Trigonal Pt2ZrS3Te3 from first principles

This crystal was modelled from Hf2ZrS3Te3 (P3m1; itself made from HfS2 by substitution) by replacing Hf by Pt.

Method
Structure relaxed by r2SCAN+rVV10 in the program VASP. Also run on that structure: the hybrid HSE06 (VASP) and SG4 (VASP). Relaxed separately: rev-vdW-DF2 (VASP).

Computing times, on virtual CPUs of a shared AMD EPYC server
Method | k-points | One run
r2SCAN+rVV10 (VASP) | 9×9×2 | 4.6 min on 1 CPU
rev-vdW-DF2 (VASP) | 9×9×2 | 2 min on 1 CPU
SG4 (VASP) | 9×9×2 | 91 s on 1 CPU
SCAN (VASP) | 9×9×2 | 7.2 min on 1 CPU
HSE06 (VASP) | 8×8×2 | 7.7 min on 12 CPUs
One run is the wall time to compute the 9-atom cell from scratch, at fixed geometry with those k-points, plus any analysis of its bands, orbitals and charges, which differs between methods. HSE06 (VASP) takes its exact exchange from every second k-point along each axis.

The formation energy's elemental references include the S8 molecule. HSE06 tends to make a metal's bands too wide and its moments too large, so a GGA is often nearer to measurement. SG4 is a GGA for solids, built on the semiclassical atom's expansion to fourth order. The density of states is a broadened average over interpolated bands, and can be 20% or more from the value at the Fermi level itself.

Structure
The crystal is trigonal (P3m1). Its primitive cell in fractional coordinates:
a, b, c = 3.793, 3.793, 17.242 Å; α, β, γ = 90°, 90°, 120°
S 0.6667 0.3333 0.2725
S 0.3333 0.6667 0.111
S 0.3333 0.6667 0.401
Zr 0 0 0.0347
Te 0.6667 0.3333 0.5535
Te 0.6667 0.3333 0.9235
Te 0.3333 0.6667 0.727
Pt 0 0 0.3372
Pt 0 0 0.6396

Properties
Formation energy (eV/atom): r2SCAN+rVV10 gives −0.731, rev-vdW-DF2 gives −0.655
Volume per atom (Å³): r2SCAN+rVV10 gives 23.87, rev-vdW-DF2 gives 23.21
Density of states at E_F (states/eV per atom): r2SCAN+rVV10 gives 0.33, HSE06 gives 0.16, rev-vdW-DF2 gives 0.50, SG4 gives 0.45

It has no band gap in r2SCAN+rVV10, and the states at the Fermi level are mainly Pt d, Te p and S p. It has none in HSE06 either.